Relaxed structures: ScTaCo2Bi2

In ScTaCo2Bi2, one Sc atom in 4 was replaced by Ti, Lu or Hf. All runs used one cell of 24 atoms, in which the atoms and the lattice relaxed.

Ti substituting for Sc in ScTaCo2Bi2 (Pmn21), 1 in 4, relaxed in r2SCAN:
24
Lattice="-4.2916 0.0059 -6.0881 4.2916 0.0059 -6.0881 0 -8.6083 0.0084" pbc="T T T"
Ti 0 -7.543 -12.152
Bi 0 -3.175 -9.283
Bi 0 -7.559 -9.115
Sc -2.144 -1.06 -9.121
Sc 2.144 -1.06 -9.121
Co 0 -5.268 -7.799
Co 0 -1.21 -7.564
Bi -2.16 -5.421 -6.26
Bi 2.16 -5.421 -6.26
Ta 0 -3.234 -6.221
Sc 0 -7.532 -6.091
Bi -2.146 -1.039 -6.074
Bi 2.146 -1.039 -6.074
Co -2.146 -3.336 -4.743
Co 2.146 -3.336 -4.743
Co -2.219 -7.398 -4.578
Co 2.219 -7.398 -4.578
Ta -2.162 -5.369 -3.195
Ta 2.162 -5.369 -3.195
Bi 0 -3.189 -3.175
Bi 0 -7.542 -3.04
Co 0 -5.304 -1.685
Co 0 -1.139 -1.44
Ta 0 -3.225 -0.124

Ti substituting for Sc in ScTaCo2Bi2 (Pmn21), 1 in 4, relaxed in PBEsol:
24
Lattice="-4.2647 0.0059 -6.0508 4.2647 0.0059 -6.0508 0 -8.5585 0.0084" pbc="T T T"
Ti 0 -7.502 -12.083
Bi 0 -3.153 -9.226
Bi 0 -7.517 -9.06
Sc -2.13 -1.054 -9.069
Sc 2.13 -1.054 -9.069
Co 0 -5.239 -7.746
Co 0 -1.193 -7.523
Bi -2.147 -5.395 -6.219
Bi 2.147 -5.395 -6.219
Ta 0 -3.217 -6.179
Sc 0 -7.487 -6.055
Bi -2.132 -1.03 -6.037
Bi 2.132 -1.03 -6.037
Co -2.132 -3.315 -4.713
Co 2.132 -3.315 -4.713
Co -2.2 -7.362 -4.55
Co 2.2 -7.362 -4.55
Ta -2.145 -5.337 -3.17
Ta 2.145 -5.337 -3.17
Bi 0 -3.164 -3.156
Bi 0 -7.503 -3.022
Co 0 -5.274 -1.674
Co 0 -1.125 -1.438
Ta 0 -3.209 -0.123

Lu substituting for Sc in ScTaCo2Bi2 (Pmn21), 1 in 4, relaxed in r2SCAN:
24
Lattice="-4.3248 -0.0028 -6.1236 4.3248 -0.0028 -6.1236 0 -8.6582 -0.0039" pbc="T T T"
Bi 0 -3.212 -9.363
Bi 0 -7.599 -9.158
Sc -2.164 -1.077 -9.175
Sc 2.164 -1.077 -9.175
Co 0 -5.295 -7.849
Co 0 -1.242 -7.619
Bi -2.143 -5.436 -6.295
Bi 2.143 -5.436 -6.295
Ta 0 -3.258 -6.28
Sc 0 -7.59 -6.11
Bi -2.149 -1.081 -6.115
Bi 2.149 -1.081 -6.115
Co -2.161 -3.364 -4.784
Co 2.161 -3.364 -4.784
Co -2.142 -7.418 -4.539
Co 2.142 -7.418 -4.539
Ta -2.158 -5.401 -3.213
Ta 2.158 -5.401 -3.213
Bi 0 -3.21 -3.243
Bi 0 -7.602 -3.07
Co 0 -5.288 -1.729
Co 0 -1.262 -1.5
Ta 0 -3.264 -0.158
Lu 0 -7.577 -0.003

Lu substituting for Sc in ScTaCo2Bi2 (Pmn21), 1 in 4, relaxed in PBEsol:
24
Lattice="-4.2973 -0.0029 -6.0856 4.2973 -0.0029 -6.0856 0 -8.6045 -0.0041" pbc="T T T"
Bi 0 -3.187 -9.302
Bi 0 -7.557 -9.103
Sc -2.15 -1.07 -9.122
Sc 2.15 -1.07 -9.122
Co 0 -5.265 -7.798
Co 0 -1.222 -7.577
Bi -2.128 -5.407 -6.254
Bi 2.128 -5.407 -6.254
Ta 0 -3.239 -6.236
Sc 0 -7.544 -6.077
Bi -2.136 -1.07 -6.078
Bi 2.136 -1.07 -6.078
Co -2.148 -3.34 -4.75
Co 2.148 -3.34 -4.75
Co -2.129 -7.385 -4.517
Co 2.129 -7.385 -4.517
Ta -2.145 -5.367 -3.188
Ta 2.145 -5.367 -3.188
Bi 0 -3.186 -3.22
Bi 0 -7.559 -3.053
Co 0 -5.259 -1.714
Co 0 -1.242 -1.496
Ta 0 -3.244 -0.151
Lu 0 -7.529 -0.008

Hf substituting for Sc in ScTaCo2Bi2 (Pmn21), 1 in 4, relaxed in r2SCAN:
24
Lattice="-4.3111 -0.0005 -6.1054 4.3111 -0.0005 -6.1054 0 -8.6288 -0.0007" pbc="T T T"
Bi 0 -3.191 -9.319
Bi 0 -7.586 -9.136
Sc -2.157 -1.076 -9.145
Sc 2.157 -1.076 -9.145
Co 0 -5.286 -7.834
Co 0 -1.226 -7.588
Bi -2.14 -5.416 -6.281
Bi 2.14 -5.416 -6.281
Ta 0 -3.242 -6.245
Sc 0 -7.561 -6.117
Bi -2.143 -1.065 -6.091
Bi 2.143 -1.065 -6.091
Co -2.157 -3.348 -4.757
Co 2.157 -3.348 -4.757
Co -2.2 -7.409 -4.579
Co 2.2 -7.409 -4.579
Ta -2.169 -5.385 -3.206
Ta 2.169 -5.385 -3.206
Bi 0 -3.208 -3.194
Bi 0 -7.568 -3.083
Co 0 -5.322 -1.686
Co 0 -1.177 -1.455
Ta 0 -3.241 -0.13
Hf 0 -7.549 -0.011

Hf substituting for Sc in ScTaCo2Bi2 (Pmn21), 1 in 4, relaxed in PBEsol:
24
Lattice="-4.2847 -0.0008 -6.0687 4.2847 -0.0008 -6.0687 0 -8.5781 -0.0011" pbc="T T T"
Bi 0 -3.168 -9.262
Bi 0 -7.544 -9.082
Sc -2.144 -1.069 -9.094
Sc 2.144 -1.069 -9.094
Co 0 -5.257 -7.784
Co 0 -1.208 -7.548
Bi -2.125 -5.388 -6.241
Bi 2.125 -5.388 -6.241
Ta 0 -3.225 -6.203
Sc 0 -7.517 -6.084
Bi -2.129 -1.057 -6.054
Bi 2.129 -1.057 -6.054
Co -2.142 -3.327 -4.726
Co 2.142 -3.327 -4.726
Co -2.184 -7.375 -4.554
Co 2.184 -7.375 -4.554
Ta -2.153 -5.353 -3.182
Ta 2.153 -5.353 -3.182
Bi 0 -3.184 -3.174
Bi 0 -7.529 -3.068
Co 0 -5.293 -1.674
Co 0 -1.163 -1.453
Ta 0 -3.225 -0.127
Hf 0 -7.505 -0.016
